Relaxed structures: Nb2V2CN3

Films of Nb2V2CN3 with (11-20) faces were cut to different thicknesses. Each has the bulk's composition, and bare surfaces. The in-plane lattice was held at the bulk's, and all atoms relaxed.

Nb2V2CN3 (P3m1), relaxed in r2SCAN:
{"group": "P3m1", "cell": {"a": 2.906, "c": 10.643}, "sites": [["C", "1a", 0, 0, 0.2416], ["N", "1a", 0, 0, 0.0056], ["N", "1a", 0, 0, 0.5083], ["N", "1a", 0, 0, 0.7433], ["Nb", "1c", "2/3", "1/3", 0.3713], ["Nb", "1c", "2/3", "1/3", 0.8764], ["V", "1b", "1/3", "2/3", 0.1292], ["V", "1b", "1/3", "2/3", 0.6242]]}

Nb2V2CN3 (P3m1), relaxed in PBEsol:
{"group": "P3m1", "cell": {"a": 2.891, "c": 10.538}, "sites": [["C", "1a", 0, 0, 0.2417], ["N", "1a", 0, 0, 0.0056], ["N", "1a", 0, 0, 0.5086], ["N", "1a", 0, 0, 0.7434], ["Nb", "1c", "2/3", "1/3", 0.3717], ["Nb", "1c", "2/3", "1/3", 0.8763], ["V", "1b", "1/3", "2/3", 0.1283], ["V", "1b", "1/3", "2/3", 0.6244]]}

The (11-20) surface of Nb2V2CN3 (P3m1), 4.3 Å film, relaxed in r2SCAN:
24
Lattice="10.6429 0 0 0 5.0335 0 0 0 15.8915" pbc="T T F"
C 8.048 2.522 6.475
N 10.629 2.482 6.52
Nb 6.653 3.939 6.543
N 2.705 2.504 6.558
N 5.238 2.531 6.563
Nb 1.329 3.901 6.568
V 9.331 1.138 6.779
V 3.982 1.179 6.753
N 5.236 0.023 7.946
Nb 1.316 1.521 7.946
Nb 6.675 1.573 7.946
V 4.012 3.522 7.946
V 9.252 3.483 7.946
N 0.005 4.936 7.946
N 2.703 4.99 7.946
C 8.008 4.996 7.946
V 9.331 1.138 9.112
V 3.982 1.179 9.139
N 2.705 2.504 9.334
N 5.238 2.531 9.328
Nb 1.329 3.901 9.324
Nb 6.653 3.939 9.348
C 8.048 2.522 9.417
N 10.629 2.482 9.372

The (11-20) surface of Nb2V2CN3 (P3m1), 4.3 Å film, relaxed in PBEsol:
24
Lattice="10.5375 0 0 0 5.0082 0 0 0 15.8915" pbc="T T F"
C 7.973 2.499 6.492
N 10.511 2.475 6.526
N 2.676 2.506 6.557
N 5.187 2.524 6.569
Nb 1.308 3.905 6.573
Nb 6.586 3.933 6.55
V 9.248 1.104 6.757
V 3.938 1.161 6.777
Nb 1.301 1.522 7.946
Nb 6.613 1.564 7.946
V 9.178 3.449 7.946
V 3.968 3.495 7.946
N 10.521 4.928 7.946
N 2.669 4.963 7.946
N 5.209 5.006 7.946
C 7.943 4.97 7.946
V 9.248 1.104 9.134
V 3.938 1.161 9.115
N 2.676 2.506 9.335
N 5.187 2.524 9.323
Nb 1.308 3.905 9.318
Nb 6.586 3.933 9.341
C 7.973 2.499 9.399
N 10.511 2.475 9.365

The (11-20) surface of Nb2V2CN3 (P3m1), 5.8 Å film, spin-polarized, relaxed in PBEsol:
32
Lattice="10.5375 0 0 0 5.0082 0 0 0 17.3372" pbc="T T F"
C 7.963 2.5 6.467
Nb 1.308 3.93 6.546
Nb 6.609 3.971 6.499
N 2.674 2.494 6.593
N 5.201 2.534 6.585
N 10.501 2.481 6.577
V 9.215 1.08 6.714
V 3.975 1.13 6.782
N 5.196 0.015 7.913
Nb 1.305 1.574 7.932
Nb 6.612 1.611 7.917
V 3.948 3.442 7.936
V 9.192 3.409 7.921
N 10.518 4.944 7.886
N 2.66 4.971 7.893
C 7.962 4.988 7.884
V 3.948 0.938 9.401
V 9.192 0.905 9.416
N 2.66 2.467 9.445
N 5.196 2.519 9.425
Nb 1.305 4.078 9.406
Nb 6.612 4.115 9.421
N 10.518 2.439 9.451
C 7.962 2.484 9.453
V 3.975 3.634 10.555
V 9.215 3.584 10.623
N 2.674 4.998 10.744
N 5.201 0.03 10.753
Nb 1.308 1.426 10.791
Nb 6.609 1.467 10.838
N 10.501 4.985 10.76
C 7.963 5.004 10.87

The (11-20) surface of Nb2V2CN3 (P3m1), 7.2 Å film, spin-polarized, relaxed in r2SCAN (doubtful):
40
Lattice="10.6429 0 0 0 5.0335 0 0 0 18.7829" pbc="T T F"
C 8.054 2.53 6.425
Nb 1.299 3.963 6.522
Nb 6.713 3.991 6.452
V 9.331 1.015 6.616
N 2.695 2.532 6.603
N 10.622 2.513 6.563
N 5.248 2.57 6.595
V 4.015 1.079 6.7
C 8.028 5.012 7.843
N 5.247 0.028 7.919
Nb 1.316 1.628 7.935
Nb 6.7 1.671 7.892
V 9.254 3.396 7.903
N 2.684 5.007 7.894
N 10.608 4.986 7.898
V 3.995 3.415 7.955
V 9.283 0.827 9.391
V 3.97 0.862 9.391
N 2.692 2.507 9.391
C 8.056 2.511 9.391
N 10.619 2.465 9.391
N 5.241 2.556 9.391
Nb 1.316 4.149 9.391
Nb 6.669 4.187 9.391
Nb 1.316 1.628 10.848
V 3.995 3.415 10.828
N 5.247 0.028 10.864
Nb 6.7 1.671 10.891
V 9.254 3.396 10.88
N 2.684 5.007 10.889
C 8.028 5.012 10.94
N 10.608 4.986 10.885
V 4.015 1.079 12.083
V 9.331 1.015 12.167
N 2.695 2.532 12.18
N 10.622 2.513 12.22
N 5.248 2.57 12.188
Nb 1.299 3.963 12.261
Nb 6.713 3.991 12.331
C 8.054 2.53 12.358

The (11-20) surface of Nb2V2CN3 (P3m1), 7.2 Å film, spin-polarized, relaxed in PBEsol:
40
Lattice="10.5375 0 0 0 5.0082 0 0 0 18.7829" pbc="T T F"
C 7.969 2.507 6.433
Nb 1.301 3.946 6.549
Nb 6.63 3.986 6.479
N 2.679 2.517 6.62
N 10.505 2.494 6.58
N 5.191 2.561 6.61
V 9.223 1.045 6.672
V 3.986 1.11 6.758
N 5.189 0.033 7.947
Nb 1.302 1.591 7.945
Nb 6.632 1.638 7.906
V 9.173 3.379 7.945
N 2.672 4.981 7.924
C 7.961 4.986 7.872
N 10.495 4.952 7.919
V 3.956 3.419 8.002
V 9.198 0.818 9.391
V 3.931 0.86 9.391
N 10.504 2.443 9.391
N 2.674 2.484 9.391
N 5.183 2.53 9.391
C 7.985 2.497 9.391
Nb 1.3 4.11 9.391
Nb 6.594 4.148 9.391
N 5.189 0.033 10.836
Nb 1.302 1.591 10.838
V 3.956 3.419 10.781
V 9.173 3.379 10.838
Nb 6.632 1.638 10.877
N 2.672 4.981 10.859
C 7.961 4.986 10.911
N 10.495 4.952 10.864
V 3.986 1.11 12.025
V 9.223 1.045 12.111
N 2.679 2.517 12.163
N 10.505 2.494 12.203
N 5.191 2.561 12.173
Nb 1.301 3.946 12.234
C 7.969 2.507 12.349
Nb 6.63 3.986 12.304
